Relaxed structures: SrRhAl6

In SrRhAl6, every Al atom was replaced by Si or Ga. Each began in the structure of SrRhAl6, and the atoms and the lattice relaxed within its symmetry.

SrRhAl6 (P4/mmm), relaxed in PBEsol (our DFT code):
{"group": "P4/mmm", "cell": {"a": 4.263, "c": 8.559}, "sites": [["Al", "2h", 0.5, 0.5, 0.1494], ["Al", "4i", 0, 0.5, 0.3408], ["Rh", "1b", 0, 0, 0.5], ["Sr", "1a", 0, 0, 0]]}

SrRhAl6 (P4/mmm), relaxed in WC (GPAW):
{"group": "P4/mmm", "cell": {"a": 4.274, "c": 8.572}, "sites": [["Al", "2h", 0.5, 0.5, 0.1495], ["Al", "4i", 0, 0.5, 0.3404], ["Rh", "1b", 0, 0, 0.5], ["Sr", "1a", 0, 0, 0]]}

SrRhAl6 (P4/mmm), relaxed in r2SCAN+SOC (our DFT code):
{"group": "P4/mmm", "cell": {"a": 4.294, "c": 8.558}, "sites": [["Al", "2h", 0.5, 0.5, 0.1507], ["Al", "4i", 0, 0.5, 0.3413], ["Rh", "1b", 0, 0, 0.5], ["Sr", "1a", 0, 0, 0]]}

SrRhAl6 (P4/mmm), relaxed in MS-PBEl (VASP):
{"group": "P4/mmm", "cell": {"a": 4.316, "c": 8.571}, "sites": [["Al", "2h", 0.5, 0.5, 0.1511], ["Al", "4i", 0, 0.5, 0.341], ["Rh", "1b", 0, 0, 0.5], ["Sr", "1a", 0, 0, 0]]}

SrRhSi6 (P4/mmm), relaxed in PBEsol (our DFT code):
{"group": "P4/mmm", "cell": {"a": 4.363, "c": 7.126}, "sites": [["Rh", "1b", 0, 0, 0.5], ["Si", "2h", 0.5, 0.5, 0.1676], ["Si", "4i", 0, 0.5, 0.3266], ["Sr", "1a", 0, 0, 0]]}

SrRhSi6 (P4/mmm), relaxed in WC (GPAW):
{"group": "P4/mmm", "cell": {"a": 4.383, "c": 7.138}, "sites": [["Rh", "1b", 0, 0, 0.5], ["Si", "2h", 0.5, 0.5, 0.1678], ["Si", "4i", 0, 0.5, 0.3263], ["Sr", "1a", 0, 0, 0]]}

SrRhSi6 (P4/mmm), relaxed in r2SCAN+SOC (our DFT code):
{"group": "P4/mmm", "cell": {"a": 4.394, "c": 7.138}, "sites": [["Rh", "1b", 0, 0, 0.5], ["Si", "2h", 0.5, 0.5, 0.1691], ["Si", "4i", 0, 0.5, 0.3272], ["Sr", "1a", 0, 0, 0]]}

SrRhSi6 (P4/mmm), relaxed in MS-PBEl (VASP):
{"group": "P4/mmm", "cell": {"a": 4.396, "c": 7.133}, "sites": [["Rh", "1b", 0, 0, 0.5], ["Si", "2h", 0.5, 0.5, 0.1697], ["Si", "4i", 0, 0.5, 0.3272], ["Sr", "1a", 0, 0, 0]]}

SrRhGa6 (P4/mmm), relaxed in WC (GPAW):
{"group": "P4/mmm", "cell": {"a": 4.296, "c": 8.274}, "sites": [["Ga", "2h", 0.5, 0.5, 0.1494], ["Ga", "4i", 0, 0.5, 0.3355], ["Rh", "1b", 0, 0, 0.5], ["Sr", "1a", 0, 0, 0]]}

SrRhGa6 (P4/mmm), relaxed in MS-PBEl (VASP):
{"group": "P4/mmm", "cell": {"a": 4.345, "c": 8.282}, "sites": [["Ga", "2h", 0.5, 0.5, 0.1507], ["Ga", "4i", 0, 0.5, 0.3385], ["Rh", "1b", 0, 0, 0.5], ["Sr", "1a", 0, 0, 0]]}

SrRhSi6 (P4/mmm), held on the lattice of SrRhAl6, relaxed in r2SCAN (our DFT code):
{"group": "P4/mmm", "cell": {"a": 4.294, "c": 8.559}, "sites": [["Rh", "1b", 0, 0, 0.5], ["Si", "2h", 0.5, 0.5, 0.2058], ["Si", "4i", 0, 0.5, 0.3509], ["Sr", "1a", 0, 0, 0]]}

SrRhSi6 (P4/mmm), held on the lattice of SrRhAl6, relaxed in PBEsol (our DFT code):
{"group": "P4/mmm", "cell": {"a": 4.263, "c": 8.559}, "sites": [["Rh", "1b", 0, 0, 0.5], ["Si", "2h", 0.5, 0.5, 0.1973], ["Si", "4i", 0, 0.5, 0.3488], ["Sr", "1a", 0, 0, 0]]}

SrRhSi6 (P4/mmm), held on the lattice of SrRhAl6, relaxed in WC (GPAW):
{"group": "P4/mmm", "cell": {"a": 4.275, "c": 8.569}, "sites": [["Rh", "1b", 0, 0, 0.5], ["Si", "2h", 0.5, 0.5, 0.1973], ["Si", "4i", 0, 0.5, 0.3482], ["Sr", "1a", 0, 0, 0]]}

SrRhSi6 (P4/mmm), held on the lattice of SrRhAl6, relaxed in r2SCAN+SOC (our DFT code):
{"group": "P4/mmm", "cell": {"a": 4.294, "c": 8.557}, "sites": [["Rh", "1b", 0, 0, 0.5], ["Si", "2h", 0.5, 0.5, 0.206], ["Si", "4i", 0, 0.5, 0.3509], ["Sr", "1a", 0, 0, 0]]}

SrRhSi6 (P4/mmm), held on the lattice of SrRhAl6, relaxed in MS-PBEl (VASP):
{"group": "P4/mmm", "cell": {"a": 4.317, "c": 8.569}, "sites": [["Rh", "1b", 0, 0, 0.5], ["Si", "2h", 0.5, 0.5, 0.2102], ["Si", "4i", 0, 0.5, 0.3523], ["Sr", "1a", 0, 0, 0]]}
